Monoclinic ScLuAl2Se6 from first principles

ScLuAl2Se6 was built from YLuAl2O6 (P21/c; itself made from LaLuO3 by substitution) by replacing Y by Sc, then replacing O by Se.

How was it computed?
Structure relaxed by r2SCAN in the program VASP. Also run on that structure: the hybrid HSE06 (VASP). Relaxed separately: PBEsol (GPAW) and the machine-learned potential SevenNet-0.

Computing times, on virtual CPUs of a shared Intel Xeon server
Method | k-points | One run
r2SCAN (VASP) | 2×3×3 | not given
r2SCAN (GPAW) | 2×3×3 | 17 min on 8 CPUs
PBEsol (GPAW) | 2×3×3 | 6.4 min on 8 CPUs
SCAN (VASP) | 2×3×3 | not given
HSE06 (VASP) | 1×2×2 | not given
SevenNet-0 | n/a | under 1 s on 1 CPU
One run is the wall time to compute the 20-atom cell from scratch, at fixed geometry with those k-points, plus any analysis of its bands, orbitals and charges, which differs between methods.

Where are the atoms?
The crystal is monoclinic, P21/c (No. 14), with a = 10.002 Å, b = 6.816 Å, c = 6.967 Å, β = 100.7°. Its sites are Se 4e (0.0528, 0.152, 0.177), 4e (0.3932, 0.141, 0.128), 4e (0.2555, 0.629, 0.140); Al 4e (0.8014, 0.051, 0.012); Sc 2c (0, 0, 1/2); Lu 2d (1/2, 0, 1/2). Lu has 6 Se at 2.79 to 2.93 Å; Sc has 6 Se at 2.62 to 2.71 Å; Al has 5 Se at 2.40 to 2.65 Å.

What is known of its stability?
At 0 K, SevenNet-0 finds no imaginary vibration in a supercell of 80 atoms.

What does the calculation predict?
Property | r2SCAN | HSE06 | PBEsol | SevenNet-0
Band gap (eV) | 0.82 | 1.38 | 0.40 | n/a
Formation energy (eV/atom) | −1.341 | n/a | −1.143 | −1.174
Volume per atom (Å³) | 23.33 | n/a | 22.65 | 23.68
Bulk modulus (GPa) | n/a | n/a | n/a | 56
Harmonic-mean electron mass (m_e) | 1.279 | n/a | 1.314 | n/a
Harmonic-mean hole mass (m_e) | 0.45 | n/a | 0.31 | n/a

In r2SCAN the gap is indirect; the valence edge is mainly Se p; the conduction edge is mainly Sc d.